Relaxed structures: SrTiO3

In SrTiO3, one Ti atom in 6 was replaced by Fe or Bi. All runs used one cell of 30 atoms, in which the atoms and the lattice relaxed.

Fe substituting for Ti in SrTiO3 (Pm), 1 in 6, spin-polarized, relaxed in PBE (VASP):
30
Lattice="3.9204 3.9285 -3.9178 3.9204 -3.9285 -3.9178 -3.9188 0 -7.8341" pbc="T T T"
Fe 3.92 0 -15.387
O 3.921 0 -13.478
Sr 1.962 -1.962 -13.427
Sr 1.962 1.962 -13.427
O 0.002 -1.975 -11.473
Ti 0.003 0 -11.465
O 1.96 0 -11.479
Ti 3.921 0 -11.476
O 5.882 0 -11.475
O 0.002 1.975 -11.473
Sr 1.939 -1.981 -9.53
O 0.002 0 -9.509
O 3.925 0 -9.531
Sr 1.939 1.981 -9.53
O -0.008 -1.962 -7.566
O 1.963 0 -7.558
O 5.922 0 -7.561
O -0.008 1.962 -7.566
O 3.933 -1.963 -7.543
O -1.996 0 -7.549
Ti -0.012 0 -7.55
Ti 3.922 0 -7.547
O 3.933 1.963 -7.543
Sr 1.98 -1.983 -5.567
O 0.001 0 -5.58
O 3.919 0 -5.602
Sr 1.98 1.983 -5.567
Ti 0.003 0 -3.622
O 1.961 0 -3.628
O -0.002 0 -1.63

Bi substituting for Ti in SrTiO3 (Pm), 1 in 6, spin-polarized, relaxed in PBE (VASP):
30
Lattice="4.0636 3.9886 -4.0252 4.0636 -3.9886 -4.0252 -4.1054 0 -8.0886" pbc="T T T"
Bi 4.008 0 -15.778
Sr 2.016 -2.005 -13.679
O 3.62 0 -13.656
Sr 2.016 2.005 -13.679
O 6.009 0 -11.933
O 1.888 0 -11.657
Ti 4.173 0 -11.74
Ti 0.052 0 -11.647
O 3.997 0 -9.871
O -0.179 0 -9.794
Sr 2.234 -1.958 -9.709
Sr 2.234 1.958 -9.709
O 5.937 0 -8.004
O 3.979 -2 -7.852
O 1.996 0 -7.856
O 3.979 2 -7.852
O -0.007 -1.979 -7.778
O -0.007 1.979 -7.778
O -1.947 0 -7.668
Ti 0.085 0 -7.721
Ti 4.084 0 -7.697
O 4.103 0 -5.869
Sr 2.064 -1.974 -5.778
O 0.067 0 -5.803
Sr 2.064 1.974 -5.778
O 3.933 -1.853 -3.897
O 3.933 1.853 -3.897
Ti 0.146 0 -3.767
O 1.963 0 -3.807
O 0.004 0 -1.874
